Relaxed structures: In3GaSb4

In In3GaSb4, every Sb atom was replaced by As or Bi. Each began in the structure of In3GaSb4, and the atoms and the lattice relaxed within its symmetry.

In3GaSb4 (I-42m), relaxed in LDA (GPAW):
{"group": "I-42m", "cell": {"a": 6.33, "c": 12.648}, "sites": [["Ga", "2b", 0, 0, 0.5], ["In", "2a", 0, 0, 0], ["In", "4d", 0, 0.5, 0.25], ["Sb", "8i", 0.2392, 0.2392, 0.6208]]}

In3GaSb4 (I-42m), relaxed in WC (SIESTA):
{"group": "I-42m", "cell": {"a": 6.454, "c": 12.899}, "sites": [["Ga", "2b", 0, 0, 0.5], ["In", "2a", 0, 0, 0], ["In", "4d", 0, 0.5, 0.25], ["Sb", "8i", 0.2389, 0.2389, 0.6207]]}

In3GaAs4 (I-42m), relaxed in WC (SIESTA):
{"group": "I-42m", "cell": {"a": 6.021, "c": 12.033}, "sites": [["As", "8i", 0.2377, 0.2377, 0.6201], ["Ga", "2b", 0, 0, 0.5], ["In", "2a", 0, 0, 0], ["In", "4d", 0, 0.5, 0.25]]}

In3GaBi4 (I-42m), relaxed in LDA (GPAW):
{"group": "I-42m", "cell": {"a": 6.529, "c": 13.048}, "sites": [["Bi", "8i", 0.2394, 0.2394, 0.6209], ["Ga", "2b", 0, 0, 0.5], ["In", "2a", 0, 0, 0], ["In", "4d", 0, 0.5, 0.25]]}

In3GaBi4 (I-42m), held on the lattice of In3GaSb4, relaxed in r2SCAN (VASP):
{"group": "I-42m", "cell": {"a": 6.453, "c": 12.892}, "sites": [["Bi", "8i", 0.2386, 0.2386, 0.6205], ["Ga", "2b", 0, 0, 0.5], ["In", "2a", 0, 0, 0], ["In", "4d", 0, 0.5, 0.25]]}

In3GaBi4 (I-42m), held on the lattice of In3GaSb4, relaxed in PBEsol (VASP):
{"group": "I-42m", "cell": {"a": 6.42, "c": 12.829}, "sites": [["Bi", "8i", 0.2388, 0.2388, 0.6206], ["Ga", "2b", 0, 0, 0.5], ["In", "2a", 0, 0, 0], ["In", "4d", 0, 0.5, 0.25]]}

In3GaBi4 (I-42m), held on the lattice of In3GaSb4, relaxed in LDA (GPAW):
{"group": "I-42m", "cell": {"a": 6.33, "c": 12.65}, "sites": [["Bi", "8i", 0.2391, 0.2391, 0.6206], ["Ga", "2b", 0, 0, 0.5], ["In", "2a", 0, 0, 0], ["In", "4d", 0, 0.5, 0.25]]}
